Relaxed structures: Sc2ZrIn

The outermost plane of Sc on both faces of a (100) film of Sc2ZrIn was replaced by Li, Ti or Er. The film has 24 atoms in its cell. They relaxed, at the in-plane lattice that an earlier step gave it.

A (100) film of Sc2ZrIn, about 13 Å thick ({110} on the underlying tetragonal axes), relaxed in PBEsol:
24
Lattice="4.3791 0 0 0 9.0944 0 0 0 23.9476" pbc="T T F"
Sc 0 2.233 6.51
Sc 0 6.862 6.51
In 2.19 0 6.603
Zr 2.19 4.547 6.611
Zr 0 0 8.654
Sc 2.19 2.322 8.669
In 0 4.547 8.673
Sc 2.19 6.772 8.669
In 2.19 0 10.871
Sc 0 2.276 10.888
Zr 2.19 4.547 10.922
Sc 0 6.818 10.888
Zr 0 0 13.025
Sc 2.19 2.271 13.059
In 0 4.547 13.077
Sc 2.19 6.824 13.059
In 2.19 0 15.275
Sc 0 2.225 15.278
Zr 2.19 4.547 15.293
Sc 0 6.87 15.278
Zr 0 0 17.337
In 0 4.547 17.344
Sc 2.19 2.314 17.438
Sc 2.19 6.78 17.438

A (100) film of Sc2ZrIn, about 13 Å thick ({110} on the underlying tetragonal axes), with Li for the outermost Sc, relaxed in PBEsol:
24
Lattice="4.3791 0 0 0 9.0944 0 0 0 23.9286" pbc="T T F"
Li 0 2.082 6.315
Li 0 7.013 6.315
In 2.19 0 6.696
Zr 2.19 4.547 6.685
Sc 2.19 2.281 8.612
In 0 4.547 8.627
Sc 2.19 6.814 8.612
Zr 0 0 8.777
Zr 2.19 4.547 10.82
In 2.19 0 10.905
Sc 0 2.242 10.877
Sc 0 6.852 10.877
In 0 4.547 13.024
Zr 0 0 13.108
Sc 2.19 2.305 13.051
Sc 2.19 6.79 13.051
Zr 2.19 4.547 15.152
In 2.19 0 15.301
Sc 0 2.267 15.317
Sc 0 6.828 15.317
Zr 0 0 17.244
In 0 4.547 17.232
Li 2.19 2.465 17.613
Li 2.19 6.629 17.613

A (100) film of Sc2ZrIn, about 13 Å thick ({110} on the underlying tetragonal axes), with Ti for the outermost Sc, relaxed in PBEsol:
24
Lattice="4.3791 0 0 0 9.0944 0 0 0 23.9286" pbc="T T F"
In 2.19 0 6.522
Zr 2.19 4.547 6.64
Ti 0 2.246 6.78
Ti 0 6.848 6.78
Zr 0 0 8.544
Sc 2.19 2.302 8.669
In 0 4.547 8.707
Sc 2.19 6.792 8.669
In 2.19 0 10.841
Sc 0 2.302 10.879
Sc 0 6.792 10.879
Zr 2.19 4.547 10.959
Zr 0 0 12.969
Sc 2.19 2.245 13.049
Sc 2.19 6.849 13.049
In 0 4.547 13.088
In 2.19 0 15.222
Sc 0 2.245 15.259
Sc 0 6.849 15.259
Zr 2.19 4.547 15.385
Ti 2.19 2.301 17.149
Ti 2.19 6.793 17.149
Zr 0 0 17.289
In 0 4.547 17.407

A (100) film of Sc2ZrIn, about 13 Å thick ({110} on the underlying tetragonal axes), with Er for the outermost Sc, spin-polarized, relaxed in PBEsol:
24
Lattice="4.3791 0 0 0 9.0944 0 0 0 23.9286" pbc="T T F"
Er 0 2.19 6.125
Er 0 6.904 6.125
In 2.19 0 6.613
Zr 2.19 4.547 6.635
Sc 2.19 2.312 8.636
Sc 2.19 6.783 8.636
Zr 0 0 8.693
In 0 4.547 8.665
In 2.19 0 10.867
Sc 0 2.266 10.878
Zr 2.19 4.547 10.891
Sc 0 6.828 10.878
Zr 0 0 13.038
Sc 2.19 2.281 13.051
In 0 4.547 13.062
Sc 2.19 6.813 13.051
Zr 2.19 4.547 15.235
In 2.19 0 15.264
Sc 0 2.235 15.293
Sc 0 6.859 15.293
Zr 0 0 17.293
In 0 4.547 17.316
Er 2.19 2.357 17.804
Er 2.19 6.738 17.804
